Relaxed structures: Cs2MgH4

In Cs2MgH4, every Cs atom was replaced by Li, Na or K. Each began in the structure of Cs2MgH4, and the atoms and the lattice relaxed within its symmetry.

Cs2MgH4 (I4/mmm), relaxed in WC (GPAW):
{"group": "I4/mmm", "cell": {"a": 4.232, "c": 14.576}, "sites": [["Cs", "4e", 0, 0, 0.3539], ["H", "4c", 0, 0.5, 0], ["H", "4e", 0, 0, 0.1332], ["Mg", "2a", 0, 0, 0]]}

Cs2MgH4 (I4/mmm), relaxed in SCAN0 (VASP):
{"group": "I4/mmm", "cell": {"a": 4.271, "c": 14.706}, "sites": [["Cs", "4e", 0, 0, 0.3531], ["H", "4c", 0, 0.5, 0], ["H", "4e", 0, 0, 0.1311], ["Mg", "2a", 0, 0, 0]]}

Li2MgH4 (I4/mmm), unstable to distortion according to a learned potential, relaxed in PBEsol (Quantum ESPRESSO):
{"group": "I4/mmm", "cell": {"a": 3.671, "c": 10.671}, "sites": [["H", "4c", 0, 0.5, 0], ["H", "4e", 0, 0, 0.179], ["Li", "4e", 0, 0, 0.3485], ["Mg", "2a", 0, 0, 0]]}

Li2MgH4 (I4/mmm), unstable to distortion according to a learned potential, relaxed in WC (GPAW):
{"group": "I4/mmm", "cell": {"a": 3.66, "c": 10.727}, "sites": [["H", "4c", 0, 0.5, 0], ["H", "4e", 0, 0, 0.1782], ["Li", "4e", 0, 0, 0.3485], ["Mg", "2a", 0, 0, 0]]}

Li2MgH4 (I4/mmm), unstable to distortion according to a learned potential, relaxed in r2SCAN (VASP):
{"group": "I4/mmm", "cell": {"a": 3.671, "c": 10.645}, "sites": [["H", "4c", 0, 0.5, 0], ["H", "4e", 0, 0, 0.1787], ["Li", "4e", 0, 0, 0.3481], ["Mg", "2a", 0, 0, 0]]}

Li2MgH4 (I4/mmm), unstable to distortion according to a learned potential, relaxed in SCAN0 (VASP):
{"group": "I4/mmm", "cell": {"a": 3.655, "c": 10.618}, "sites": [["H", "4c", 0, 0.5, 0], ["H", "4e", 0, 0, 0.1785], ["Li", "4e", 0, 0, 0.3481], ["Mg", "2a", 0, 0, 0]]}

Li2MgH4 (I4/mmm), unstable to distortion according to a learned potential, relaxed in HSE06 (VASP):
{"group": "I4/mmm", "cell": {"a": 3.682, "c": 10.621}, "sites": [["H", "4c", 0, 0.5, 0], ["H", "4e", 0, 0, 0.1792], ["Li", "4e", 0, 0, 0.3479], ["Mg", "2a", 0, 0, 0]]}

Na2MgH4 (I4/mmm), unstable to distortion according to a learned potential, relaxed in WC (GPAW):
{"group": "I4/mmm", "cell": {"a": 3.773, "c": 12.039}, "sites": [["H", "4c", 0, 0.5, 0], ["H", "4e", 0, 0, 0.1644], ["Mg", "2a", 0, 0, 0], ["Na", "4e", 0, 0, 0.3509]]}

Na2MgH4 (I4/mmm), unstable to distortion according to a learned potential, relaxed in r2SCAN (VASP):
{"group": "I4/mmm", "cell": {"a": 3.762, "c": 12.022}, "sites": [["H", "4c", 0, 0.5, 0], ["H", "4e", 0, 0, 0.1643], ["Mg", "2a", 0, 0, 0], ["Na", "4e", 0, 0, 0.352]]}

Na2MgH4 (I4/mmm), unstable to distortion according to a learned potential, relaxed in HSE06 (VASP):
{"group": "I4/mmm", "cell": {"a": 3.777, "c": 12.034}, "sites": [["H", "4c", 0, 0.5, 0], ["H", "4e", 0, 0, 0.1643], ["Mg", "2a", 0, 0, 0], ["Na", "4e", 0, 0, 0.351]]}

K2MgH4 (I4/mmm), relaxed in WC (GPAW):
{"group": "I4/mmm", "cell": {"a": 3.982, "c": 13.388}, "sites": [["H", "4c", 0, 0.5, 0], ["H", "4e", 0, 0, 0.149], ["K", "4e", 0, 0, 0.3559], ["Mg", "2a", 0, 0, 0]]}

K2MgH4 (I4/mmm), relaxed in SCAN0 (VASP):
{"group": "I4/mmm", "cell": {"a": 3.985, "c": 13.462}, "sites": [["H", "4c", 0, 0.5, 0], ["H", "4e", 0, 0, 0.1479], ["K", "4e", 0, 0, 0.3558], ["Mg", "2a", 0, 0, 0]]}
